Relaxed structures: MgPb2Sn2Se5

One point defect at a time was put into MgPb2Sn2Se5: Se vacancy (next to 4 Pb and 2 Sn); Sn vacancy (site 2 of 2); Se-on-Pb antisite (site 2 of 2). The perfect cell has 30 atoms. Its lattice was held, and the atoms relaxed.

MgPb2Sn2Se5 (Imm2), relaxed in r2SCAN:
{"group": "Imm2", "cell": {"a": 4.196, "b": 6.042, "c": 21.311}, "sites": [["Mg", "2a", 0, 0, 0.5985], ["Pb", "2a", 0, 0, 0.1975], ["Pb", "2a", 0, 0, 0.7985], ["Se", "2b", 0, 0.5, 0.0117], ["Se", "2b", 0, 0.5, 0.1845], ["Se", "2b", 0, 0.5, 0.3995], ["Se", "2b", 0, 0.5, 0.5975], ["Se", "2b", 0, 0.5, 0.8064], ["Sn", "2a", 0, 0, 0.003], ["Sn", "2a", 0, 0, 0.4031]]}

MgPb2Sn2Se5 (Imm2), relaxed in PBEsol:
{"group": "Imm2", "cell": {"a": 4.166, "b": 5.975, "c": 21.013}, "sites": [["Mg", "2a", 0, 0, 0.5985], ["Pb", "2a", 0, 0, 0.1982], ["Pb", "2a", 0, 0, 0.7977], ["Se", "2b", 0, 0.5, 0.0107], ["Se", "2b", 0, 0.5, 0.1853], ["Se", "2b", 0, 0.5, 0.4001], ["Se", "2b", 0, 0.5, 0.5976], ["Se", "2b", 0, 0.5, 0.806], ["Sn", "2a", 0, 0, 0.0023], ["Sn", "2a", 0, 0, 0.4036]]}

MgPb2Sn2Se5 (Imm2), relaxed in r2SCAN+rVV10:
{"group": "Imm2", "cell": {"a": 4.176, "b": 6.007, "c": 21.185}, "sites": [["Mg", "2a", 0, 0, 0.5985], ["Pb", "2a", 0, 0, 0.1979], ["Pb", "2a", 0, 0, 0.798], ["Se", "2b", 0, 0.5, 0.0115], ["Se", "2b", 0, 0.5, 0.1847], ["Se", "2b", 0, 0.5, 0.3995], ["Se", "2b", 0, 0.5, 0.5976], ["Se", "2b", 0, 0.5, 0.8063], ["Sn", "2a", 0, 0, 0.0027], ["Sn", "2a", 0, 0, 0.4034]]}

A neutral Se vacancy (next to 4 Pb and 2 Sn) in MgPb2Sn2Se5 (Imm2), 30-atom cell, relaxed in r2SCAN:
29
Lattice="4.196 6.0418 0 8.392 -6.0418 0 2.098 3.0209 -10.6554" pbc="T T T"
Sn 2.147 3.019 -10.627
Sn 10.441 3.023 -10.627
Se 6.55 -0.005 -10.512
Sn 6.294 3.021 -10.538
Se 6.039 6.047 -10.512
Se 10.49 0 -10.344
Mg 8.444 -0.232 -8.552
Mg 12.536 0.232 -8.552
Se 4.217 2.704 -8.615
Se 12.588 3.021 -8.571
Se 8.371 3.338 -8.615
Mg 8.392 6.042 -8.399
Se 6.394 -0.01 -6.727
Se 10.49 0 -6.71
Se 6.194 6.052 -6.727
Pb 6.294 3.021 -6.487
Pb 10.294 -3.019 -6.287
Pb 10.686 3.019 -6.287
Pb 8.409 -0.2 -4.347
Pb 4.196 0 -4.267
Pb 12.571 0.2 -4.347
Se 8.402 2.951 -4.101
Se 4.186 3.091 -4.101
Se 2.07 0.021 -2.216
Se 6.322 -0.021 -2.216
Se 10.49 0 -2.154
Sn 6.294 3.021 -2.188
Sn 6.26 -3.049 -2.016
Sn 2.132 3.049 -2.016

A neutral Se vacancy (next to 4 Pb and 2 Sn) in MgPb2Sn2Se5 (Imm2), 30-atom cell, relaxed in PBEsol:
29
Lattice="4.1658 5.9752 0 8.3315 -5.9752 0 2.0829 2.9876 -10.5066" pbc="T T T"
Sn 10.422 -2.971 -10.464
Sn 10.406 2.971 -10.464
Sn 6.249 2.988 -10.408
Se 6.325 -0.002 -10.338
Se 6.172 5.977 -10.338
Se 10.414 0 -10.25
Se 12.497 2.988 -8.472
Mg 8.349 -0.027 -8.429
Mg 12.48 0.027 -8.429
Se 4.143 2.909 -8.435
Se 8.354 3.066 -8.435
Mg 8.332 5.975 -8.434
Se 6.275 -0.007 -6.618
Se 10.414 0 -6.584
Se 6.222 5.982 -6.618
Pb 6.249 2.988 -6.329
Pb 10.285 -2.983 -6.234
Pb 10.543 2.983 -6.234
Pb 8.333 -0.214 -4.265
Pb 4.166 0 -4.26
Pb 12.496 0.214 -4.265
Se 8.36 2.902 -4.078
Se 4.137 3.074 -4.078
Se 2.082 0.024 -2.135
Se 6.25 -0.024 -2.135
Se 10.414 0 -2.136
Sn 6.249 2.988 -2.077
Sn 6.246 -2.998 -2.048
Sn 10.417 -2.977 -2.048

A neutral Se vacancy (next to 4 Pb and 2 Sn) in MgPb2Sn2Se5 (Imm2), 30-atom cell, relaxed in r2SCAN+rVV10:
29
Lattice="4.176 6.0075 0 8.352 -6.0075 0 2.088 3.0037 -10.5923" pbc="T T T"
Sn 2.125 3.016 -10.557
Sn 10.403 2.992 -10.557
Sn 6.264 3.004 -10.479
Se 6.456 -0.004 -10.438
Se 6.072 6.011 -10.438
Se 10.44 0 -10.284
Mg 8.39 -0.182 -8.496
Mg 12.49 0.182 -8.496
Se 4.181 2.758 -8.542
Se 12.528 3.004 -8.526
Se 8.347 3.25 -8.542
Mg 8.352 6.007 -8.43
Se 6.339 -0.008 -6.685
Se 10.44 0 -6.656
Se 6.189 6.016 -6.685
Pb 6.264 3.004 -6.422
Pb 10.277 -3 -6.254
Pb 10.603 3 -6.254
Pb 8.364 -0.239 -4.314
Pb 4.176 0 -4.273
Pb 12.516 0.239 -4.314
Se 8.367 2.924 -4.084
Se 4.161 3.083 -4.084
Se 2.074 0.022 -2.189
Se 6.278 -0.022 -2.189
Se 10.44 0 -2.148
Sn 6.264 3.004 -2.146
Sn 6.233 -3.024 -2.032
Sn 2.119 3.024 -2.032

A neutral Sn vacancy (site 2 of 2) in MgPb2Sn2Se5 (Imm2), 30-atom cell, relaxed in r2SCAN:
29
Lattice="4.196 6.0418 0 8.392 -6.0418 0 2.098 3.0209 -10.6554" pbc="T T T"
Sn 10.472 -2.96 -10.603
Sn 6.312 2.96 -10.603
Se 6.294 6.042 -10.587
Se 10.744 0.015 -10.486
Sn 10.49 3.021 -10.546
Se 10.236 6.027 -10.486
Se 4.196 3.021 -8.653
Se 8.425 2.721 -8.595
Se 12.555 3.321 -8.595
Mg 4.206 5.775 -8.577
Mg 8.382 6.309 -8.577
Mg 8.392 0 -8.412
Se 6.294 6.042 -6.877
Se 6.213 -0.005 -6.733
Se 10.571 0.005 -6.733
Pb 10.49 3.021 -6.374
Pb 10.449 -3.028 -6.317
Pb 6.335 3.028 -6.317
Pb 4.232 -0.011 -4.278
Pb 12.552 0.011 -4.278
Pb 8.392 0 -4.23
Se 4.196 3.021 -4.159
Se 8.447 -3.035 -4.129
Se 8.337 3.035 -4.129
Se 10.489 -0.222 -2.171
Se 6.295 0.222 -2.171
Se 2.098 0 -2.097
Sn 10.414 -3.009 -2.016
Sn 6.37 3.009 -2.016

A neutral Sn vacancy (site 2 of 2) in MgPb2Sn2Se5 (Imm2), 30-atom cell, relaxed in PBEsol:
29
Lattice="4.1658 5.9752 0 8.3315 -5.9752 0 2.0829 2.9876 -10.5066" pbc="T T T"
Sn 10.399 -2.954 -10.464
Sn 6.264 2.954 -10.464
Sn 10.414 2.988 -10.459
Se 6.249 5.975 -10.378
Se 10.57 0.014 -10.313
Se 10.259 5.961 -10.313
Se 8.352 2.806 -8.471
Se 4.166 2.988 -8.502
Se 12.477 3.169 -8.471
Mg 4.16 5.812 -8.455
Mg 8.337 6.139 -8.455
Mg 8.332 0 -8.444
Se 6.249 5.975 -6.69
Se 6.216 -0.011 -6.602
Se 10.447 0.011 -6.602
Pb 10.387 -2.982 -6.26
Pb 6.276 2.982 -6.26
Pb 10.414 2.988 -6.278
Pb 4.19 -0.024 -4.234
Pb 8.332 0 -4.209
Pb 12.473 0.024 -4.234
Se 8.367 -2.994 -4.093
Se 4.166 2.988 -4.076
Se 8.296 2.994 -4.093
Se 10.412 -0.15 -2.089
Se 2.083 0 -2.05
Se 6.251 0.15 -2.089
Sn 10.34 -2.963 -2.024
Sn 6.323 2.963 -2.024

A neutral Sn vacancy (site 2 of 2) in MgPb2Sn2Se5 (Imm2), 30-atom cell, relaxed in r2SCAN+rVV10:
29
Lattice="4.176 6.0075 0 8.352 -6.0075 0 2.088 3.0037 -10.5923" pbc="T T T"
Sn 10.421 -2.965 -10.548
Sn 6.283 2.965 -10.548
Sn 10.44 3.004 -10.516
Se 6.264 6.007 -10.472
Se 10.627 0.012 -10.414
Se 10.254 5.995 -10.414
Se 4.176 3.004 -8.58
Mg 8.352 0 -8.466
Se 8.378 2.766 -8.536
Se 12.502 3.242 -8.536
Mg 4.179 5.781 -8.532
Mg 8.349 6.234 -8.532
Se 6.264 6.007 -6.785
Se 6.204 -0.006 -6.685
Se 10.5 0.006 -6.685
Pb 10.402 -3.005 -6.29
Pb 6.302 3.005 -6.29
Pb 10.44 3.004 -6.346
Pb 4.207 -0.019 -4.267
Pb 12.497 0.019 -4.267
Pb 8.352 0 -4.236
Se 8.386 -3.012 -4.09
Se 4.176 3.004 -4.103
Se 8.318 3.012 -4.09
Se 10.432 -0.183 -2.135
Se 2.088 0 -2.07
Se 6.272 0.183 -2.135
Sn 10.347 -2.981 -2.027
Sn 6.357 2.981 -2.027

A neutral Se-on-Pb antisite (site 2 of 2) in MgPb2Sn2Se5 (Imm2), 30-atom cell, relaxed in r2SCAN:
30
Lattice="4.196 6.0418 0 8.392 -6.0418 0 2.098 3.0209 -10.6554" pbc="T T T"
Se 6.154 5.832 -10.568
Sn 10.455 -2.939 -10.535
Se 10.306 -0.202 -10.386
Se 10.473 5.807 -10.278
Se 8.206 2.867 -8.642
Mg 8.349 0.094 -8.507
Se 12.54 2.667 -8.536
Se 4.112 3.244 -8.527
Mg 8.615 5.614 -8.477
Mg 4.206 5.961 -8.514
Se 6.575 5.988 -7.008
Se 10.33 -0.065 -6.695
Se 6.315 -0.062 -6.589
Pb 2.104 2.934 -6.48
Pb 10.464 2.898 -6.493
Pb 6.243 3.1 -6.467
Pb 4.163 0.122 -4.441
Pb 8.559 0.094 -4.355
Se 8.317 2.985 -4.187
Se 4.732 6.749 -4.155
Se 4.179 3.102 -4.074
Se 8.213 -3.073 -4.049
Se 1.946 0.207 -2.192
Sn 6.288 2.981 -2.174
Se 6.2 0.175 -2.097
Se 10.417 0.159 -2.02
Sn 2.295 3.148 -2.023
Sn 6.261 -3.086 -1.908
Sn 4.161 0.088 -0.085
Sn 8.429 0.007 -0.044

A neutral Se-on-Pb antisite (site 2 of 2) in MgPb2Sn2Se5 (Imm2), 30-atom cell, relaxed in PBEsol:
30
Lattice="4.1658 5.9752 0 8.3315 -5.9752 0 2.0829 2.9876 -10.5066" pbc="T T T"
Sn 6.234 3.027 -10.477
Sn 10.361 -2.928 -10.425
Se 6.173 5.876 -10.399
Se 6.243 -0.089 -10.254
Se 10.321 -0.083 -10.3
Se 8.207 2.886 -8.493
Se 4.117 3.115 -8.465
Mg 8.465 5.801 -8.463
Mg 8.313 0.03 -8.397
Se 12.449 2.817 -8.415
Mg 4.141 5.939 -8.394
Se 6.455 5.951 -6.885
Se 10.312 -0.046 -6.6
Se 6.235 -0.021 -6.538
Pb 2.09 2.946 -6.357
Pb 10.367 2.914 -6.368
Pb 6.2 3.067 -6.347
Pb 4.074 0.129 -4.366
Pb 8.426 0.032 -4.275
Se 8.266 -3.164 -4.06
Se 8.278 2.94 -4.111
Se 4.141 3.099 -4.05
Se 4.682 6.423 -3.968
Se 6.167 0.017 -2.1
Sn 6.202 2.918 -2.08
Sn 6.206 -3.026 -1.975
Se 10.329 0.035 -2.012
Se 2.029 0.066 -2.047
Sn 2.198 3.125 -1.98
Sn 8.333 -0.021 -0.025

A neutral Se-on-Pb antisite (site 2 of 2) in MgPb2Sn2Se5 (Imm2), 30-atom cell, relaxed in r2SCAN+rVV10:
30
Lattice="4.176 6.0075 0 8.352 -6.0075 0 2.088 3.0037 -10.5923" pbc="T T T"
Sn 10.405 -2.932 -10.483
Se 6.143 5.812 -10.496
Se 10.296 -0.181 -10.332
Se 10.425 5.805 -10.253
Se 8.18 2.855 -8.592
Mg 8.323 0.058 -8.455
Se 12.481 2.705 -8.484
Se 4.109 3.17 -8.489
Mg 8.538 5.645 -8.468
Mg 4.169 5.922 -8.454
Se 6.516 5.948 -6.96
Se 6.279 -0.06 -6.569
Se 10.314 -0.071 -6.647
Pb 10.401 2.901 -6.451
Pb 2.091 2.921 -6.42
Pb 6.215 3.077 -6.415
Pb 4.128 0.131 -4.407
Pb 8.506 0.087 -4.322
Se 8.292 2.98 -4.141
Se 4.158 3.112 -4.054
Se 4.697 6.677 -4.121
Se 8.198 -3.055 -4.044
Se 1.962 0.168 -2.159
Se 6.173 0.136 -2.097
Sn 6.246 2.969 -2.133
Se 10.373 0.128 -2.016
Sn 2.261 3.145 -2.007
Sn 6.224 -3.049 -1.922
Sn 4.128 0.067 -0.062
Sn 8.379 -0.004 -0.04
